Crystal record: InGa5As3Sb3 (P3m1)

The starting structure is that of GaSb (P6_3mc), with 1/2 of the Sb replaced by As and 1/6 of the Ga replaced by In in one ordered arrangement.

How was it computed?
The geometry is from LDA (VASP, 450 eV cutoff) under symmetry constraints. Values from the machine-learned potential PET-OMat-S+D3(BJ) follow a separate relaxation.

Computing times, on virtual CPUs of a shared server
Method | k-points | One run
LDA (VASP) | 8×8×1 | not given
r2SCAN (GPAW) | 8×8×1 | 15 min on 4 CPUs
PET-OMat-S+D3(BJ) | n/a | under 1 s on 1 CPU
One run is the wall time to compute the 12-atom cell from scratch, at fixed geometry with those k-points, plus any analysis of its bands, orbitals and charges, which differs between methods.

Where are the atoms?
data_InGa5As3Sb3
_symmetry_space_group_name_H-M 'P3m1'
_symmetry_Int_Tables_number 156
_cell_length_a 4.165
_cell_length_b 4.165
_cell_length_c 20.633
_cell_angle_alpha 90
_cell_angle_beta 90
_cell_angle_gamma 120
loop_
_atom_site_label
_atom_site_fract_x
_atom_site_fract_y
_atom_site_fract_z
Ga1 0.3333 0.6667 0.8411
Ga2 0.6667 0.3333 0.9951
Ga3 0.3333 0.6667 0.4945
Ga4 0.6667 0.3333 0.6675
Ga5 0.3333 0.6667 0.1687
As1 0.6667 0.3333 0.8765
As2 0.3333 0.6667 0.3769
As3 0.6667 0.3333 0.204
In1 0.6667 0.3333 0.331
Sb1 0.3333 0.6667 0.7132
Sb2 0.6667 0.3333 0.5406
Sb3 0.3333 0.6667 0.0409

In has 4 As at 2.59 to 2.62 Å.

What does the calculation predict?
Formation energy (eV/atom): LDA gives −0.158, PET-OMat-S+D3(BJ) gives −0.137
Volume per atom (Å³): LDA gives 25.83, PET-OMat-S+D3(BJ) gives 26.83
Bulk modulus (GPa): PET-OMat-S+D3(BJ) gives 55

It has no band gap in LDA.

What is known of its stability?
At 0 K, PET-OMat-S+D3(BJ) finds no imaginary vibration in a supercell of 48 atoms.